Relaxed structures: ScWMo4

In ScWMo4, every W atom was replaced by V, Cr, Fe or Ta. Each began in the structure of ScWMo4, and the atoms and the lattice relaxed within its symmetry.

ScVMo4 (C2/m), relaxed in PBEsol (VASP):
{"group": "C2/m", "cell": {"a": 10.004, "b": 3.121, "c": 6.291, "beta": 108.26}, "sites": [["Mo", "4i", 0.1733, 0.5, 0.8282], ["Mo", "4i", 0.1733, 0.5, 0.345], ["Sc", "2a", 0, 0, 0], ["V", "2c", 0, 0, 0.5]]}

ScCrMo4 (C2/m), relaxed in PBEsol (VASP):
{"group": "C2/m", "cell": {"a": 9.856, "b": 3.117, "c": 6.27, "beta": 108.58}, "sites": [["Cr", "2c", 0, 0, 0.5], ["Mo", "4i", 0.1696, 0.5, 0.824], ["Mo", "4i", 0.171, 0.5, 0.3454], ["Sc", "2a", 0, 0, 0]]}

ScFeMo4 (C2/m), spin-polarized, relaxed in PBEsol (VASP):
{"group": "C2/m", "cell": {"a": 9.7, "b": 3.156, "c": 6.266, "beta": 107.62}, "sites": [["Fe", "2c", 0, 0, 0.5], ["Mo", "4i", 0.17, 0.5, 0.8213], ["Mo", "4i", 0.1738, 0.5, 0.3434], ["Sc", "2a", 0, 0, 0]]}

ScTaMo4 (C2/m), relaxed in PBEsol (VASP):
{"group": "C2/m", "cell": {"a": 10.277, "b": 3.157, "c": 6.348, "beta": 107.95}, "sites": [["Mo", "4i", 0.1762, 0.5, 0.3423], ["Mo", "4i", 0.1769, 0.5, 0.8348], ["Sc", "2a", 0, 0, 0], ["Ta", "2c", 0, 0, 0.5]]}
